Relaxed structures: Ga4NAs3

The amount of Ge in Ga4NAs3 was varied, by putting it in place of one As atom (site 2 of 3) in cells of 32 and 16 atoms. In each cell the atoms and the lattice relaxed.

Ga4NAs3 (Cm), relaxed in LDA (CP2K):
{"group": "Cm", "cell": {"a": 12.489, "b": 3.781, "c": 6.557, "beta": 100.55}, "sites": [["As", "2a", 0.059, 0, 0.6698], ["As", "2a", 0.0663, 0.5, 0.2081], ["As", "2a", 0.3138, 0.5, 0.9376], ["Ga", "2a", 0.01, 0, 0.9993], ["Ga", "2a", 0.2575, 0, 0.7076], ["Ga", "2a", 0.2627, 0.5, 0.2945], ["Ga", "2a", 0.4698, 0, 0.4935], ["N", "2a", 0.3109, 0, 0.4395]]}

Ge substituting for As (site 2 of 3) in Ga4NAs3 (Cm), 8.33% Ge, relaxed in r2SCAN (VASP):
32
Lattice="5.1549 -1.885 6.5437 6.3213 5.6537 -0.0171 -1.1602 7.5311 6.5529" pbc="T T T"
Ga 2.732 1.84 1.93
As 5.176 5.653 2.128
Ga 6.116 3.78 3.314
Ga 6.117 7.536 3.307
N 1.732 1.898 3.673
N 8.053 3.771 3.664
N 1.736 5.606 3.659
Ga 2.182 3.763 4.615
Ga 8.502 5.658 4.61
Ga 2.164 7.538 4.674
As 4.549 -0.008 5.172
As 4.559 3.764 5.177
As 4.565 7.535 5.158
Ga 5.054 1.876 6.547
Ga 11.374 3.767 6.54
Ga 5.04 5.658 6.55
Ga 5.05 9.419 6.545
As 7.442 1.863 6.926
As 7.43 5.643 6.939
Ge 1.097 7.536 6.922
As 7.44 9.44 6.928
Ga 7.883 3.747 8.478
Ga 1.572 5.702 8.489
Ga 7.889 7.544 8.459
As 4.023 1.88 8.686
As 4.033 5.635 8.7
As 4.029 9.428 8.691
Ga 4.953 3.752 9.884
Ga 4.952 7.536 9.859
N 6.892 7.556 10.183
Ga 7.336 9.411 11.141
As 9.699 9.418 11.713

Ge substituting for As (site 2 of 3) in Ga4NAs3 (Cm), 8.33% Ge, relaxed in PBEsol (VASP):
32
Lattice="5.1463 -1.879 6.5315 6.3158 5.6369 -0.0207 -1.1606 7.5059 6.5421" pbc="T T T"
Ga 2.72 1.833 1.933
As 5.165 5.636 2.128
Ga 6.123 3.768 3.308
Ga 6.125 7.515 3.3
N 1.733 1.896 3.671
N 8.048 3.759 3.66
N 1.736 5.593 3.659
Ga 2.177 3.752 4.6
Ga 8.493 5.642 4.59
Ga 2.155 7.515 4.651
As 4.556 7.51 5.135
As 4.548 -0.01 5.152
As 4.554 3.751 5.158
Ga 5.046 1.869 6.539
Ga 11.354 3.754 6.53
Ga 5.031 5.641 6.539
Ga 5.039 9.387 6.534
As 7.439 1.858 6.912
As 7.425 5.624 6.921
Ge 1.098 7.511 6.906
As 7.434 9.413 6.911
Ga 7.87 7.521 8.445
Ga 7.864 3.736 8.47
Ga 1.555 5.685 8.482
As 4.008 1.874 8.674
As 4.015 5.616 8.686
As 4.015 9.398 8.678
Ga 4.956 7.51 9.837
Ga 4.956 3.741 9.866
N 6.885 7.526 10.166
Ga 7.322 9.38 11.112
As 9.687 9.388 11.68

Ge substituting for As (site 2 of 3) in Ga4NAs3 (Cm), 8.33% Ge, relaxed in LDA (CP2K):
32
Lattice="5.1155 -1.8665 6.484 6.276 5.5996 -0.019 -1.1515 7.4562 6.4929" pbc="T T T"
Ga 2.704 1.815 1.905
As 5.135 5.598 2.113
Ga 6.08 3.743 3.284
Ga 6.081 7.464 3.277
N 1.724 1.879 3.641
N 8 3.734 3.633
N 1.726 5.558 3.634
Ga 2.166 3.726 4.569
Ga 8.443 5.605 4.56
Ga 2.142 7.465 4.625
As 4.521 -0.01 5.118
As 4.526 3.727 5.122
As 4.526 7.462 5.1
Ga 5.017 1.859 6.491
Ga 11.293 3.73 6.484
Ga 5.002 5.604 6.492
Ga 5.011 9.325 6.488
As 7.392 1.849 6.863
As 7.379 5.588 6.87
Ge 1.091 7.455 6.857
As 7.388 9.35 6.861
Ga 7.821 3.714 8.403
Ga 1.551 5.648 8.408
Ga 7.826 7.471 8.378
As 3.986 1.862 8.612
As 3.991 5.58 8.623
As 3.99 9.335 8.615
Ga 4.922 3.718 9.793
Ga 4.922 7.461 9.766
N 6.844 7.475 10.095
Ga 7.281 9.32 11.037
As 9.63 9.327 11.599

Ge substituting for As (site 2 of 3) in Ga4NAs3 (Cm), 16.7% Ge, relaxed in r2SCAN (VASP):
16
Lattice="-6.3437 1.858 -0.0022 0.0002 7.4329 0.0013 1.1504 -3.7175 -6.6152" pbc="T T T"
Ga 1.043 3.723 -6.592
Ge -2.933 -1.86 -6.275
As -2.905 1.86 -6.221
Ga -2.429 -0.056 -4.635
Ga -2.444 3.771 -4.626
As 0.036 0.006 -4.457
As 0 3.71 -4.456
Ga -5.387 -0.009 -3.255
Ga -5.381 3.725 -3.242
N -3.442 -0.02 -2.914
N -3.447 3.735 -2.907
Ga -2.988 5.571 -1.955
Ga -3.011 1.863 -1.907
As -0.618 1.85 -1.409
As -0.613 5.582 -1.387
Ga -0.107 3.706 0.001

Ge substituting for As (site 2 of 3) in Ga4NAs3 (Cm), 16.7% Ge, relaxed in PBEsol (VASP):
16
Lattice="-6.3403 1.8482 -0.0027 0 7.3932 0.0012 1.1494 -3.6975 -6.6101" pbc="T T T"
Ga 1.044 -0.01 -6.605
Ga 1.043 3.707 -6.578
Ge -2.924 -1.853 -6.274
As -2.897 1.85 -6.217
Ga -2.44 -0.06 -4.629
Ga -2.455 3.753 -4.617
As 0.024 0.009 -4.452
As -0.01 3.687 -4.448
Ga -5.371 -0.009 -3.253
Ga -5.363 3.703 -3.234
N -3.438 -0.016 -2.909
N -3.442 3.711 -2.899
Ga -2.989 5.542 -1.958
Ga -3.013 1.85 -1.918
As -0.621 1.84 -1.419
As -0.611 5.557 -1.397

Ge substituting for As (site 2 of 3) in Ga4NAs3 (Cm), 16.7% Ge, relaxed in LDA (CP2K):
16
Lattice="-6.2999 1.8376 -0.0035 0 7.3509 0.0012 1.1412 -3.6764 -6.5497" pbc="T T T"
Ga 1.04 -0.009 -6.544
Ga 1.046 3.687 -6.519
Ge -2.909 -1.843 -6.213
As -2.881 1.839 -6.159
Ga -2.423 -0.062 -4.599
Ga -2.438 3.733 -4.588
As 0.022 0.009 -4.409
As -0.01 3.665 -4.408
Ga -5.342 -0.009 -3.225
Ga -5.334 3.683 -3.206
N -3.416 -0.016 -2.882
N -3.419 3.689 -2.872
Ga -2.996 1.839 -1.892
Ga -2.97 5.51 -1.936
As -0.619 1.829 -1.403
As -0.608 5.526 -1.382
